Relaxed structures: ThPb

The outermost plane of Pb on both faces of a (11-20) film of ThPb was replaced by Ge, In or Sn. The film has 10 atoms in its cell. They relaxed, at the in-plane lattice that an earlier step gave it.

A (11-20) film of ThPb, about 9 Å thick, relaxed in PBEsol:
10
Lattice="5.8958 -0.0002 0 -2.056 5.6693 0 0 0 19.9629" pbc="T T F"
Pb 2.948 0 6.574
Th -1.028 2.835 6.726
Pb 1.92 2.835 8.096
Th 0 0 8.226
Pb 2.948 0 9.981
Th -1.028 2.835 9.981
Th 0 0 11.737
Pb 1.92 2.835 11.867
Th -1.028 2.835 13.237
Pb 2.948 0 13.389

A (11-20) film of ThPb, about 9 Å thick, with Ge for the outermost Pb, relaxed in PBEsol:
10
Lattice="5.8958 -0.0002 0 -2.056 5.6693 0 0 0 19.8165" pbc="T T F"
Th -1.028 2.835 6.676
Ge 2.948 0 6.909
Pb 1.92 2.835 8.011
Th 0 0 8.112
Pb 2.948 0 9.908
Th -1.028 2.835 9.908
Th 0 0 11.704
Pb 1.92 2.835 11.806
Ge 2.948 0 12.907
Th -1.028 2.835 13.141

A (11-20) film of ThPb, about 9 Å thick, with In for the outermost Pb, relaxed in PBEsol:
10
Lattice="5.8958 -0.0002 0 -2.056 5.6693 0 0 0 19.8165" pbc="T T F"
In 2.948 0 6.592
Th -1.028 2.835 6.683
Pb 1.92 2.835 8.02
Th 0 0 8.18
Pb 2.948 0 9.908
Th -1.028 2.835 9.908
Th 0 0 11.637
Pb 1.92 2.835 11.797
Th -1.028 2.835 13.133
In 2.948 0 13.224

A (11-20) film of ThPb, about 9 Å thick, with Sn for the outermost Pb, relaxed in PBEsol:
10
Lattice="5.8958 -0.0002 0 -2.056 5.6693 0 0 0 19.8165" pbc="T T F"
Sn 2.948 0 6.617
Th -1.028 2.835 6.652
Pb 1.92 2.835 8.018
Th 0 0 8.135
Pb 2.948 0 9.908
Th -1.028 2.835 9.908
Th 0 0 11.681
Pb 1.92 2.835 11.799
Sn 2.948 0 13.199
Th -1.028 2.835 13.165
